Relaxed structures: NbS3

The amount of Zr in NbS3 was varied, by putting it in place of one Nb atom (site 2 of 2) in cells of 32 and 16 atoms. In each cell the atoms and the lattice relaxed.

NbS3 (P-1), relaxed in vdW-DF3-opt1 (Quantum ESPRESSO):
{"group": "P-1", "cell": {"a": 4.949, "b": 6.73, "c": 9.11, "alpha": 90.03, "beta": 96.96, "gamma": 90.03}, "sites": [["Nb", "2i", 0.2144, 0.0984, 0.3432], ["Nb", "2i", 0.2175, 0.6483, 0.3527], ["S", "2i", 0.0269, 0.6224, 0.8146], ["S", "2i", 0.0391, 0.1331, 0.838], ["S", "2i", 0.2597, 0.3661, 0.5443], ["S", "2i", 0.2648, 0.8855, 0.5636], ["S", "2i", 0.3703, 0.8678, 0.1535], ["S", "2i", 0.3832, 0.3768, 0.1833]]}

Zr substituting for Nb (site 2 of 2) in NbS3 (P-1), 12.5% Zr, relaxed in r2SCAN+D3(BJ) (our DFT code):
32
Lattice="4.9739 6.7809 0.0328 4.9738 -6.7809 0.0075 -3.8771 0.0171 -9.043" pbc="T T T"
S 0.735 -4.29 -7.46
S 2.846 -4.296 -7.482
S -2.14 -0.907 -7.523
S 5.722 -0.911 -7.468
S 0.736 -0.767 -7.454
S 2.846 -0.762 -7.475
S 0.747 2.634 -7.482
S 2.834 2.63 -7.498
Nb 1.794 0.981 -5.95
Zr 1.8 -2.532 -5.885
Nb 6.768 0.737 -5.93
Nb 1.796 4.249 -5.822
S -0.695 0.86 -5.085
S 4.279 0.855 -5.065
S 4.321 -2.534 -4.879
S 4.239 4.247 -4.871
S 1.791 -4.334 -4.036
S 6.763 -0.775 -3.98
S 1.791 -0.737 -4.029
S 1.79 2.485 -3.994
Nb 4.267 -4.409 -3.124
Nb -0.693 -0.665 -3.142
Nb 4.267 -0.665 -3.117
Nb 4.281 2.372 -3.116
S 5.293 4.241 -1.658
S 3.258 -2.54 -1.646
S 5.272 -2.54 -1.636
S 3.28 4.241 -1.62
S 5.297 0.849 -1.419
S 8.248 0.842 -1.369
S 0.323 0.852 -1.439
S 3.274 0.859 -1.389

Zr substituting for Nb (site 2 of 2) in NbS3 (P-1), 12.5% Zr, relaxed in rVV10 (our DFT code):
32
Lattice="5.0335 6.8753 0.0576 5.0335 -6.8755 0.0318 -3.9677 0.0172 -9.1486" pbc="T T T"
S -2.157 -0.916 -7.618
S 0.734 2.667 -7.564
S 2.879 2.664 -7.565
S 2.891 -4.354 -7.546
S 0.721 -4.348 -7.537
S 5.768 -0.92 -7.526
S 0.722 -0.78 -7.531
S 2.889 -0.774 -7.54
Zr 1.805 -2.567 -5.952
Nb 6.832 0.747 -5.968
Nb 1.799 0.994 -6.012
Nb 1.801 4.308 -5.883
S -0.724 0.871 -5.131
S 4.309 0.867 -5.087
S 4.35 -2.569 -4.905
S 4.27 4.306 -4.897
S 1.788 -4.387 -4.071
S 1.788 -0.754 -4.064
S 6.82 -0.787 -3.991
S 1.786 2.521 -4.029
Nb -0.73 -0.68 -3.168
Nb 4.289 -4.465 -3.126
Nb 4.289 -0.68 -3.119
Nb 4.303 2.41 -3.118
S 3.258 -2.575 -1.624
S 5.301 -2.575 -1.607
S 3.281 4.3 -1.596
S 5.324 4.3 -1.628
S 0.296 0.865 -1.444
S 3.273 0.87 -1.373
S 5.329 0.859 -1.399
S 8.306 0.854 -1.329

Zr substituting for Nb (site 2 of 2) in NbS3 (P-1), 12.5% Zr, relaxed in vdW-DF3-opt1 (Quantum ESPRESSO):
32
Lattice="4.9291 6.756 0.0417 4.9291 -6.7561 0.0162 -3.8584 0.0168 -9.0095" pbc="T T T"
S 2.865 -4.28 -7.45
S -2.079 -0.9 -7.502
S 0.697 2.62 -7.46
S 2.851 2.617 -7.466
S 0.682 -4.274 -7.437
S 5.626 -0.903 -7.437
S 0.681 -0.765 -7.43
S 2.864 -0.759 -7.444
Zr 1.777 -2.523 -5.883
Nb 6.7 0.741 -5.909
Nb 1.771 0.971 -5.938
Nb 1.773 4.233 -5.81
S -0.698 0.856 -5.063
S 4.232 0.852 -5.034
S 4.273 -2.525 -4.854
S 4.194 4.232 -4.846
S 1.765 -4.311 -4.013
S 6.693 -0.774 -3.952
S 1.765 -0.741 -4.007
S 1.764 2.478 -3.974
Nb 4.217 -4.384 -3.095
Nb -0.699 -0.673 -3.122
Nb 4.218 -0.672 -3.089
Nb 4.231 2.373 -3.087
S 3.199 -2.531 -1.608
S 5.231 -2.531 -1.605
S 3.222 4.226 -1.582
S 5.252 4.226 -1.622
S 0.325 0.849 -1.42
S 5.254 0.845 -1.391
S 3.211 0.854 -1.362
S 8.14 0.84 -1.333

Zr substituting for Nb (site 2 of 2) in NbS3 (P-1), 12.5% Zr, relaxed in HSE06+D3(BJ) (our DFT code):
32
Lattice="4.8871 6.6762 0.0489 4.887 -6.6762 0.0233 -3.8393 0.0162 -8.8254" pbc="T T T"
S -2.117 -0.894 -7.409
S 2.767 2.591 -7.369
S 0.717 -4.228 -7.307
S 2.778 -4.235 -7.343
S 5.615 -0.901 -7.314
S 0.717 -0.752 -7.302
S 2.781 -0.745 -7.334
S 0.727 2.598 -7.343
Nb 6.639 0.711 -5.771
Nb 1.752 0.979 -5.807
Zr 1.76 -2.492 -5.736
Nb 1.756 4.183 -5.691
S -0.696 0.847 -4.972
S 4.191 0.84 -4.935
S 4.234 -2.495 -4.745
S 4.152 4.181 -4.739
S 1.745 -4.274 -3.913
S 1.745 -0.718 -3.905
S 1.744 2.446 -3.865
S 6.631 -0.763 -3.834
Nb 4.176 -4.35 -2.997
Nb -0.699 -0.646 -3.033
Nb 4.176 -0.646 -2.99
Nb 4.188 2.326 -2.991
S 5.202 4.175 -1.573
S 3.174 -2.501 -1.541
S 5.18 -2.501 -1.543
S 3.198 4.175 -1.516
S 0.324 0.838 -1.351
S 3.15 0.845 -1.302
S 5.211 0.835 -1.315
S 8.038 0.828 -1.266

Zr substituting for Nb (site 2 of 2) in NbS3 (P-1), 25% Zr, relaxed in r2SCAN+D3(BJ) (our DFT code):
16
Lattice="5.0204 0 0 0 6.8351 0.0129 -1.1427 -0.0171 9.063" pbc="T T T"
S 1.682 2.535 1.516
S 1.682 6.003 1.522
S 4.665 2.543 1.563
S 4.665 5.995 1.57
Nb 0.68 0.849 3.109
Zr 0.689 4.266 3.216
S 3.192 0.847 3.964
S 3.197 4.264 4.178
S 0.687 2.453 5.054
S 0.687 6.072 5.061
Nb 3.197 2.371 5.913
Nb 3.197 6.151 5.92
S -0.812 4.258 7.382
S 2.199 4.258 7.401
S -0.796 0.84 7.599
S 2.21 0.84 7.639

Zr substituting for Nb (site 2 of 2) in NbS3 (P-1), 25% Zr, relaxed in rVV10 (our DFT code):
16
Lattice="5.0778 -0.0001 0.0239 0 6.9316 0.013 -1.1127 -0.0172 9.1346" pbc="T T T"
S 1.742 2.571 1.519
S 1.742 6.088 1.525
S 4.743 2.579 1.588
S 4.743 6.079 1.594
Nb 0.716 0.861 3.13
Zr 0.725 4.326 3.232
S 3.253 0.859 4.018
S 3.257 4.324 4.228
S 0.715 2.493 5.096
S 0.715 6.153 5.103
Nb 3.25 2.41 5.989
Nb 3.25 6.232 5.996
S -0.807 4.318 7.464
S 2.228 4.318 7.497
S -0.785 0.852 7.668
S 2.234 0.852 7.726

Zr substituting for Nb (site 2 of 2) in NbS3 (P-1), 25% Zr, relaxed in HSE06+D3(BJ) (our DFT code):
16
Lattice="4.9249 0 0.0172 0 6.7277 0.0127 -1.09 -0.0166 8.8322" pbc="T T T"
S 1.681 2.495 1.423
S 1.681 5.909 1.429
S 4.572 2.505 1.504
S 4.572 5.899 1.51
Nb 0.686 0.835 3.004
Zr 0.698 4.199 3.113
S 3.148 0.834 3.862
S 3.155 4.197 4.08
S 0.691 2.411 4.944
S 0.691 5.98 4.95
Nb 3.151 2.332 5.805
Nb 3.151 6.056 5.812
S -0.765 4.191 7.23
S 2.154 4.191 7.27
S -0.746 0.827 7.451
S 2.162 0.827 7.51
